AlVNb2O8 (Cm)

This crystal was derived from AlNbO4 (C2/m) by replacing 50% of the Al by V in an ordered pattern.

The geometry is from r2SCAN (VASP, 520 eV cutoff) under symmetry constraints. Single-point runs followed with G0W0@HSE06 (VASP). Values from PBEsol (VASP) follow a separate relaxation.

Computing times, on virtual CPUs of a shared Intel Xeon server
Method | k-points | One run
r2SCAN (VASP) | 8×8×5 | not given
r2SCAN (GPAW) | 8×8×5 | 35 min on 8 CPUs
PBEsol (VASP) | 8×8×5 | not given
mBJ (VASP) | 8×8×5 | not given
MVS (VASP) | 8×8×5 | not given
HSE06 (VASP) | 3×3×2 | not given
G0W0@HSE06 (VASP) | 4×4×2 | not given
evGW0@r2SCAN (VASP) | 4×4×2 | not given
PBEsol+DMFT (w2dynamics) | 10×10×6 | not given
One run is the wall time to compute the 12-atom cell from scratch, at fixed geometry with those k-points, plus any analysis of its bands, orbitals and charges, which differs between methods. Semilocal runs correct the energies, forces and stresses of HSE06 (VASP) for a coarse k-mesh, and a single run's time leaves them out. DMFT's k-points and times are for primitive cells, which can have fewer atoms, and one run covers its bands and all the iterations of its loop.

The G0W0@HSE06 gap is rough, as its basis and k-mesh aren't fully converged. The spins were started parallel, and another order may lie lower.

Property | Method and value
Band gap (eV) | r2SCAN gives 0.65, G0W0@HSE06 gives 3.05, PBEsol gives 0.00
Formation energy (eV/atom) | r2SCAN gives −3.004, PBEsol gives −2.770
Spin moment per atom (μB) | r2SCAN gives 0.17, PBEsol gives 0.17
Volume per atom (Å³) | r2SCAN gives 12.26, PBEsol gives 12.12

In r2SCAN the valence edge is mainly V d; the conduction edge is mainly V d. The self-consistent evGW0@r2SCAN in the program VASP gives a band gap of 2.22 eV. Dynamical mean-field theory (PBEsol+DMFT in w2dynamics; U = 5.8 eV and J = 0.64 eV on V d; a static U of 8 eV on O p) describes the paramagnet at 600 K. Such results depend on U and J. The paramagnet is an insulator, but the Monte Carlo doesn't settle the size of its gap. It has unscreened d moments of up to 1.9 μB.

At 0 K, the machine-learned potential PET-OMat-S finds no imaginary vibration at the zone centre. Its r2SCAN energy of mixing from AlNbO4 and VNbO4 in the C2/m structure is +8 meV/atom.

The crystal is monoclinic, Cm (No. 8), with a = 12.372 Å, b = 3.792 Å, c = 6.582 Å, β = 107.7°. Its sites are O 2a (0.0522, 0, 0.364), 2a (0.9421, 0, 0.641), 2a (0.1394, 0, 0.014), 2a (0.8577, 0, 0.976), 2a (0.2633, 0, 0.652), 2a (0.7448, 0, 0.369), 2a (0.3633, 0, 0.294), 2a (0.6415, 0, 0.698); V 2a (0.2003, 0, 0.318); Al 2a (0.7995, 0, 0.685); Nb 2a (0.1018, 0, 0.727), 2a (0.8941, 0, 0.262).